Relaxed structures: In4Ga2N3As3

In In4Ga2N3As3, one In atom in 16 (site 4 of 4) was replaced by Mg or Cd. All runs used one cell of 48 atoms, in which the atoms and the lattice relaxed.

In4Ga2N3As3 (P3m1), relaxed in r2SCAN+D4:
{"group": "P3m1", "cell": {"a": 3.775, "c": 19.107}, "sites": [["As", "1a", 0, 0, 0.3769], ["As", "1a", 0, 0, 0.7262], ["As", "1c", "2/3", "1/3", 0.2019], ["Ga", "1a", 0, 0, 0.8549], ["Ga", "1c", "2/3", "1/3", 0.3288], ["In", "1a", 0, 0, 0.1353], ["In", "1a", 0, 0, 0.5159], ["In", "1c", "2/3", "1/3", 0.6598], ["In", "1c", "2/3", "1/3", 0.9918], ["N", "1a", 0, 0, 0.0229], ["N", "1c", "2/3", "1/3", 0.5469], ["N", "1c", "2/3", "1/3", 0.8787]]}

Mg substituting for In (site 4 of 4) in In4Ga2N3As3 (P3m1), 1 in 16, relaxed in r2SCAN:
{"group": "P3m1", "cell": {"a": 7.532, "c": 19.155}, "sites": [["As", "1a", 0, 0, 0.272], ["As", "1a", 0, 0, 0.6229], ["As", "1b", "1/3", "2/3", 0.7987], ["As", "3d", 0.0006, 0.5003, 0.2734], ["As", "3d", 0.303, 0.1515, 0.7987], ["As", "3d", 0.5002, 0.0003, 0.6238], ["Ga", "1a", 0, 0, 0.1424], ["Ga", "1b", "1/3", "2/3", 0.6725], ["Ga", "3d", 0.3335, 0.1668, 0.673], ["Ga", "3d", 0.5012, 0.0024, 0.1446], ["In", "1a", 0, 0, 0.4849], ["In", "1b", "1/3", "2/3", 0.0056], ["In", "1b", "1/3", "2/3", 0.3406], ["In", "3d", 0.3325, 0.1662, 0.34], ["In", "3d", 0.335, 0.1675, 0.0077], ["In", "3d", 0.5002, 0.0004, 0.4851], ["In", "3d", 0.5056, 0.0112, 0.861], ["Mg", "1a", 0, 0, 0.8789], ["N", "1a", 0, 0, 0.9834], ["N", "1b", "1/3", "2/3", 0.1193], ["N", "1b", "1/3", "2/3", 0.4532], ["N", "3d", 0.3334, 0.1667, 0.4526], ["N", "3d", 0.3379, 0.1689, 0.1209], ["N", "3d", 0.5005, 0.0009, 0.9746]]}

Mg substituting for In (site 4 of 4) in In4Ga2N3As3 (P3m1), 1 in 16, relaxed in PBEsol:
{"group": "P3m1", "cell": {"a": 7.478, "c": 19.219}, "sites": [["As", "1a", 0, 0, 0.2704], ["As", "1a", 0, 0, 0.6217], ["As", "1b", "1/3", "2/3", 0.7991], ["As", "3d", 0.0004, 0.5002, 0.6231], ["As", "3d", 0.0007, 0.5003, 0.2729], ["As", "3d", 0.2934, 0.1467, 0.7981], ["Ga", "1a", 0, 0, 0.1396], ["Ga", "1b", "1/3", "2/3", 0.6734], ["Ga", "3d", 0.3333, 0.1667, 0.6727], ["Ga", "3d", 0.5011, 0.0023, 0.1438], ["In", "1a", 0, 0, 0.4844], ["In", "1b", "1/3", "2/3", 0.0052], ["In", "1b", "1/3", "2/3", 0.3418], ["In", "3d", 0.3314, 0.1657, 0.3408], ["In", "3d", 0.3378, 0.1689, 0.0083], ["In", "3d", 0.5002, 0.0005, 0.4848], ["In", "3d", 0.5076, 0.0153, 0.8612], ["Mg", "1a", 0, 0, 0.8841], ["N", "1a", 0, 0, 0.9877], ["N", "1b", "1/3", "2/3", 0.1189], ["N", "1b", "1/3", "2/3", 0.4536], ["N", "3d", 0.3334, 0.1667, 0.4527], ["N", "3d", 0.3391, 0.1696, 0.1211], ["N", "3d", 0.5006, 0.0012, 0.974]]}

Cd substituting for In (site 4 of 4) in In4Ga2N3As3 (P3m1), 1 in 16, relaxed in r2SCAN:
{"group": "P3m1", "cell": {"a": 7.547, "c": 19.202}, "sites": [["As", "1a", 0, 0, 0.2715], ["As", "1a", 0, 0, 0.6223], ["As", "1b", "1/3", "2/3", 0.7981], ["As", "3d", 0.0003, 0.5001, 0.2739], ["As", "3d", 0.0003, 0.5002, 0.6227], ["As", "3d", 0.3163, 0.1581, 0.7973], ["Cd", "1a", 0, 0, 0.8772], ["Ga", "1a", 0, 0, 0.1415], ["Ga", "1b", "1/3", "2/3", 0.6716], ["Ga", "3d", 0.3338, 0.1669, 0.6713], ["Ga", "3d", 0.5025, 0.0049, 0.1455], ["In", "1a", 0, 0, 0.4843], ["In", "1b", "1/3", "2/3", 0.0071], ["In", "1b", "1/3", "2/3", 0.3404], ["In", "3d", 0.3315, 0.1657, 0.3398], ["In", "3d", 0.3376, 0.1688, 0.0087], ["In", "3d", 0.5001, 0.0002, 0.4841], ["In", "3d", 0.5032, 0.0064, 0.8621], ["N", "1a", 0, 0, 0.9909], ["N", "1b", "1/3", "2/3", 0.1201], ["N", "1b", "1/3", "2/3", 0.4527], ["N", "3d", 0.3331, 0.1665, 0.4523], ["N", "3d", 0.3414, 0.1707, 0.1215], ["N", "3d", 0.5004, 0.0007, 0.9748]]}

Cd substituting for In (site 4 of 4) in In4Ga2N3As3 (P3m1), 1 in 16, relaxed in PBEsol:
{"group": "P3m1", "cell": {"a": 7.495, "c": 19.255}, "sites": [["As", "1a", 0, 0, 0.2707], ["As", "1a", 0, 0, 0.6212], ["As", "1b", "1/3", "2/3", 0.7985], ["As", "3d", 0.0003, 0.5001, 0.2734], ["As", "3d", 0.001, 0.5005, 0.6222], ["As", "3d", 0.3098, 0.1549, 0.7969], ["Cd", "1a", 0, 0, 0.8801], ["Ga", "1a", 0, 0, 0.1401], ["Ga", "1b", "1/3", "2/3", 0.6726], ["Ga", "3d", 0.3337, 0.1668, 0.6712], ["Ga", "3d", 0.5017, 0.0035, 0.1447], ["In", "1a", 0, 0, 0.4838], ["In", "1b", "1/3", "2/3", 0.0068], ["In", "1b", "1/3", "2/3", 0.3413], ["In", "3d", 0.3311, 0.1655, 0.3406], ["In", "3d", 0.3388, 0.1694, 0.0091], ["In", "3d", 0.5001, 0.0002, 0.4839], ["In", "3d", 0.5046, 0.0093, 0.8626], ["N", "1a", 0, 0, 0.9918], ["N", "1b", "1/3", "2/3", 0.1199], ["N", "1b", "1/3", "2/3", 0.453], ["N", "3d", 0.3332, 0.1666, 0.4525], ["N", "3d", 0.3404, 0.1702, 0.1216], ["N", "3d", 0.5004, 0.0009, 0.9747]]}

Cd substituting for In (site 4 of 4) in In4Ga2N3As3 (P3m1), 1 in 16, relaxed in r2SCAN+D4:
{"group": "P3m1", "cell": {"a": 7.516, "c": 19.151}, "sites": [["As", "1a", 0, 0, 0.2711], ["As", "1a", 0, 0, 0.6221], ["As", "1b", "1/3", "2/3", 0.798], ["As", "3d", 0.0003, 0.5001, 0.6226], ["As", "3d", 0.0003, 0.5002, 0.2737], ["As", "3d", 0.3156, 0.1578, 0.7971], ["Cd", "1a", 0, 0, 0.8776], ["Ga", "1a", 0, 0, 0.1411], ["Ga", "1b", "1/3", "2/3", 0.6717], ["Ga", "3d", 0.3337, 0.1669, 0.6714], ["Ga", "3d", 0.5022, 0.0045, 0.1454], ["In", "1a", 0, 0, 0.4844], ["In", "1b", "1/3", "2/3", 0.007], ["In", "1b", "1/3", "2/3", 0.3405], ["In", "3d", 0.3313, 0.1656, 0.3399], ["In", "3d", 0.3378, 0.1689, 0.0087], ["In", "3d", 0.5001, 0.0002, 0.4842], ["In", "3d", 0.5033, 0.0067, 0.8621], ["N", "1a", 0, 0, 0.9912], ["N", "1b", "1/3", "2/3", 0.1202], ["N", "1b", "1/3", "2/3", 0.4529], ["N", "3d", 0.3331, 0.1666, 0.4524], ["N", "3d", 0.3411, 0.1705, 0.1216], ["N", "3d", 0.5003, 0.0007, 0.9749]]}
